Computed properties of Ag2CuSnSe4 (I-42m)

The starting structure is a calculated one from the Open Quantum Materials Database.

r2SCAN: meta-GGA DFT (our DFT code), gave the structure
HSE06: hybrid DFT (our DFT code), at the r2SCAN geometry
PBEsol: plane-wave DFT (our DFT code), relaxed for itself
SevenNet-l3i5: machine-learned potential, relaxed for itself

Computing times, on virtual CPUs of a shared AMD EPYC server
Method | k-points | One run
r2SCAN (our DFT code) | 10×10×10 | 3.9 min on 1 CPU
r2SCAN (VASP) | 10×10×10 | not given
PBEsol (our DFT code) | 10×10×10 | 2.2 min on 1 CPU
r2SCAN+D3(BJ) (our DFT code) | 10×10×10 | 2.1 min on 1 CPU
HSE06 (our DFT code) | 10×10×10 | 95 s on 16 CPUs
SevenNet-l3i5 | n/a | under 1 s on 1 CPU
One run is the wall time to compute the 8-atom cell from scratch, at fixed geometry with those k-points, plus any analysis of its bands, orbitals and charges, which differs between methods.

HSE06 tends to make a metal's bands too wide and its moments too large, so a GGA is often nearer to measurement. The density of states is a broadened average over interpolated bands, and can be 20% or more from the value at the Fermi level itself.

{"space_group": "I-42m (No. 121)", "abc_angstrom": [5.705, 5.705, 12.483], "angles": [90, 90, 90], "sites": [["Cu", "2a", 0, 0, 0], ["Se", "8i", 0.2639, 0.2639, 0.3833], ["Ag", "4d", 0, 0.5, 0.25], ["Sn", "2b", 0, 0, 0.5]]}

Property | r2SCAN | HSE06 | PBEsol | SevenNet-l3i5
Formation energy (eV/atom) | −0.261 | n/a | −0.176 | −0.213
Volume per atom (Å³) | 25.40 | n/a | 24.67 | 26.40
Bulk modulus (GPa) | n/a | n/a | 61 | 49
Density of states at E_F (states/eV per atom) | 0.55 | 0.47 | 0.51 | n/a
Shear modulus (GPa) | n/a | n/a | 14 | 11
Debye temperature from elasticity (K) | n/a | n/a | 179 | 156
Highest phonon at Γ (cm⁻¹) | n/a | n/a | 209 | 201

It has no band gap in r2SCAN. It has none in HSE06 either.

At 0 K, PBEsol finds no imaginary vibration at the zone centre.